Crystal record: WS2O (P6/mmm)

WS2O was derived from WO3 (P6/mmm) by replacing 66.7% of the O by S in an ordered pattern.

Structure relaxed by r2SCAN in the program VASP. Also run on that structure: LDA (GPAW). Relaxed separately: the machine-learned potential PET-MAD-S 1.6.

Computing times, on virtual CPUs of a shared Intel Xeon server
Method | k-points | One run
r2SCAN (VASP) | 5×5×8 | not given
r2SCAN (GPAW) | 5×5×8 | 22 min on 8 CPUs
LDA (GPAW) | 5×5×8 | 4 min on 4 CPUs
LAK (VASP) | 5×5×8 | not given
HSE06 (VASP) | 3×3×5 | not given
HSEsol (VASP) | 3×3×5 | not given
PET-MAD-S 1.6 | n/a | under 1 s on 1 CPU
One run is the wall time to compute the 12-atom cell from scratch, at fixed geometry with those k-points, plus any analysis of its bands, orbitals and charges, which differs between methods.

The cell's proportions changed by 24% as it relaxed. A machine-learned potential finds that this structure, once disturbed, distorts and gains at least 43 meV per atom. The formation energy's elemental references include the S8 molecule. The density of states is a broadened average over interpolated bands, and can be 20% or more from the value at the Fermi level itself.

{"space_group": "P6/mmm (No. 191)", "abc_angstrom": [9.127, 9.127, 3.782], "angles": [90, 90, 120], "sites": [["O", "3g", 0, 0.5, 0.5], ["S", "6l", 0.213, 0.426, 0], ["W", "3f", 0, 0.5, 0]]}

At 0 K, PET-MAD-S 1.6 finds it unstable, with imaginary vibration at the zone centre (down to 233i cm⁻¹).

Property | Method and value
Formation energy (eV/atom) | r2SCAN gives −0.832
Volume per atom (Å³) | r2SCAN gives 22.74, PET-MAD-S 1.6 gives 22.30
Bulk modulus (GPa) | PET-MAD-S 1.6 gives 107
Density of states within 0.4 eV of E_F (states/eV per atom) | r2SCAN gives 0.35, LDA gives 0.39

It has no band gap in r2SCAN, and the states at the Fermi level are mainly S p.